Orthorhombic LaFeLu2O6 from first principles

LaFeLu2O6 was derived from LaYSc2O6 (Pm; itself made from La2O3 by substitution) by replacing Sc by Lu, then replacing Y by Fe.

Method
Structure relaxed by PBE in the program VASP. Also run on that structure: SCAN (VASP). Relaxed separately: the machine-learned potential CHGNet 0.3.0.

Computing times, on virtual CPUs of a shared server
Method | k-points | One run
PBE (VASP) | 5×7×4 | 4.3 min on 4 CPUs
SCAN (VASP) | 5×7×4 | 6.5 min on 6 CPUs
CHGNet 0.3.0 | n/a | under 1 s on 1 CPU
One run is the wall time to compute the 10-atom cell from scratch, at fixed geometry with those k-points, plus any analysis of its bands, orbitals and charges, which differs between methods.

The spins were started parallel, and another order may lie lower.

Structure
{"space_group": "Amm2 (No. 38)", "abc_angstrom": [3.671, 8.913, 8.243], "angles": [90, 90, 90], "sites": [["O", "2a", 0, 0, 0.2032], ["O", "4e", 0.5, 0.164, 0.4439], ["O", "2b", 0.5, 0, 0.9787], ["O", "4d", 0, 0.3292, 0.2237], ["Lu", "4d", 0, 0.1893, 0.0021], ["Fe", "2b", 0.5, 0, 0.2933], ["La", "2b", 0.5, 0, 0.6853]]}

La has 7 O at 2.41 to 2.47 Å; Lu has 7 O at 2.21 to 2.50 Å; Fe has 4 O at 1.92 to 1.98 Å.

Properties
Property | Method and value
Band gap (eV) | PBE gives 0.82, SCAN gives 1.63
Formation energy (eV/atom) | PBE gives −2.860
Spin moment per atom (μB) | PBE gives 0.50, SCAN gives 0.50
Volume per atom (Å³) | PBE gives 13.48, CHGNet 0.3.0 gives 13.33
Bulk modulus (GPa) | CHGNet 0.3.0 gives 152

In PBE the valence edge is mainly O p and Fe d; the conduction edge is mainly Fe d.

Stability
At 0 K, CHGNet 0.3.0 finds it unstable, with imaginary vibration in a supercell of 80 atoms (down to 48i cm⁻¹).